Computed properties of Y3ReO8 (Cmcm)

This crystal was built from La3ReO8 (P21/m) by replacing La by Y.

How was it computed?
The geometry is from PBEsol (VASP, 520 eV cutoff) under symmetry constraints. Single-point runs followed with the hybrid PBEsol0 (VASP). Values from the machine-learned potential MACE-MPA-0 follow a separate relaxation.

Computing times, on virtual CPUs of a shared server
Method | k-points | One run
PBEsol (VASP) | 3×4×3 | not given
r2SCAN (Quantum ESPRESSO) | 3×4×3 | 4.7 min on 16 CPUs
PBEsol0 (VASP) | 2×2×2 | not given
MACE-MPA-0 | n/a | under 1 s on 1 CPU
One run is the wall time to compute the 24-atom cell from scratch, at fixed geometry with those k-points, plus any analysis of its bands, orbitals and charges, which differs between methods.

A machine-learned potential finds that this structure, once disturbed, distorts and gains at least 12 meV per atom. Spin-orbit coupling is left out of the properties listed below, though the crystal holds Re.

Where are the atoms?
data_Y3ReO8
_symmetry_space_group_name_H-M 'Cmcm'
_symmetry_Int_Tables_number 63
_cell_length_a 8.038
_cell_length_b 11.67
_cell_length_c 6.202
_cell_angle_alpha 90
_cell_angle_beta 90
_cell_angle_gamma 90
loop_
_atom_site_label
_atom_site_fract_x
_atom_site_fract_y
_atom_site_fract_z
O1 0.329 0 0
O2 0 0.1915 0.5524
O3 0.2345 0.1921 0.25
O4 0 0.3464 0.25
O5 0 0.0248 0.25
Y1 0.2806 0.3877 0.25
Y2 0 0.5964 0.25
Re1 0 0.1822 0.25

What does the calculation predict?
Property | Method and value
Band gap (eV) | PBEsol gives 1.67, PBEsol0 gives 3.46
Formation energy (eV/atom) | PBEsol gives −2.926, MACE-MPA-0 gives −2.984
Volume per atom (Å³) | PBEsol gives 12.12, MACE-MPA-0 gives 12.65
Harmonic-mean electron mass (m_e) | PBEsol gives 1.647

In PBEsol the gap is indirect; the valence edge is mainly O p; the conduction edge is mainly Re d and O p. In Quantum ESPRESSO, PBEsol gives a band gap of 1.82 eV.

What is known of its stability?
At 0 K, MACE-MPA-0 finds it unstable, with imaginary vibration at the zone centre (down to 75i cm⁻¹).